Relaxed structures: GeSiN2O

Films of GeSiN2O with (010) faces were cut to different thicknesses. Each has the bulk's composition, and bare surfaces. Indices refer to the conventional cell of the ordered crystal (Cc). The in-plane lattice was held at the bulk's, and all atoms relaxed.

The (010) surface of GeSiN2O (Cc), 5.6 Å film, relaxed in PBEsol (VASP):
20
Lattice="4.9908 0 0 -0.1102 9.1475 0 0 0 17.3465" pbc="T T F"
N 1.802 1.914 6.544
N 1.851 7.298 6.501
O 4.037 9.099 6.575
Ge 3.425 1.534 6.935
Si 3.381 7.646 6.917
O 1.358 4.511 7.474
Ge 1.106 6.239 7.721
Si 1.167 2.922 7.766
N 4.313 6.631 7.901
N 4.476 2.519 8.026
N 1.981 2.519 9.32
N 1.817 6.631 9.445
Si 3.663 2.922 9.58
Ge 3.601 6.239 9.625
O 3.854 4.511 9.873
Ge 0.93 1.534 10.411
Si 0.886 7.646 10.429
N 4.297 1.914 10.803
N 4.346 7.298 10.845
O 1.541 9.099 10.771

The (010) surface of GeSiN2O (Cc), 8.5 Å film, relaxed in PBEsol (VASP):
30
Lattice="4.9908 0 0 -0.1102 9.1475 0 0 0 20.1691" pbc="T T F"
N 1.783 1.908 6.54
N 1.841 7.309 6.516
O 4.033 9.102 6.54
Ge 3.401 1.518 6.927
Si 3.367 7.667 6.925
O 1.281 4.518 7.375
Ge 1.101 6.242 7.733
Si 1.15 2.935 7.751
N 4.31 6.678 7.935
N 4.459 2.509 8.012
N 1.946 2.644 9.312
Si 3.638 2.954 9.503
N 1.775 6.49 9.463
Ge 3.569 6.199 9.575
O 3.996 4.507 9.875
O 1.446 9.081 10.294
Ge 1.128 1.626 10.594
N 4.326 1.916 10.706
Si 1.088 7.528 10.666
N 4.387 7.217 10.857
N 1.869 2.104 12.234
N 1.909 7.083 12.157
Ge 3.651 1.669 12.436
Si 3.591 7.509 12.418
O 3.721 9.092 12.794
Si 0.927 3.093 13.244
Ge 0.85 6.092 13.242
O 1.593 4.529 13.629
N 4.223 6.482 13.629
N 4.391 2.735 13.653

The (010) surface of GeSiN2O (Cc), 11.3 Å film, relaxed in PBEsol (VASP):
40
Lattice="4.9908 0 0 -0.1102 9.1475 0 0 0 22.9917" pbc="T T F"
N 1.778 1.908 6.549
N 1.834 7.302 6.502
O 4.022 9.103 6.521
Ge 3.394 1.514 6.932
Si 3.358 7.669 6.911
O 1.256 4.516 7.365
Ge 1.092 6.242 7.724
Si 1.142 2.936 7.757
N 4.304 6.689 7.926
N 4.456 2.489 8.028
N 1.939 2.662 9.32
Si 3.629 2.967 9.503
N 1.767 6.487 9.454
Ge 3.557 6.197 9.556
O 4.002 4.517 9.842
O 1.387 9.089 10.194
Ge 1.127 1.633 10.597
Si 1.081 7.541 10.644
N 4.326 1.958 10.731
N 4.383 7.206 10.843
N 1.888 7.206 12.149
N 1.831 1.958 12.261
Si 3.577 7.541 12.347
Ge 3.622 1.633 12.395
O 3.882 9.089 12.798
O 1.506 4.517 13.149
Ge 1.062 6.197 13.436
Si 1.133 2.967 13.488
N 4.262 6.487 13.538
N 4.434 2.662 13.671
N 1.961 2.489 14.964
N 1.808 6.689 15.065
Si 3.637 2.936 15.234
Ge 3.587 6.242 15.267
O 3.751 4.516 15.627
Ge 0.899 1.514 16.06
Si 0.862 7.669 16.08
N 4.273 1.908 16.442
N 4.329 7.302 16.49
O 1.526 9.103 16.471
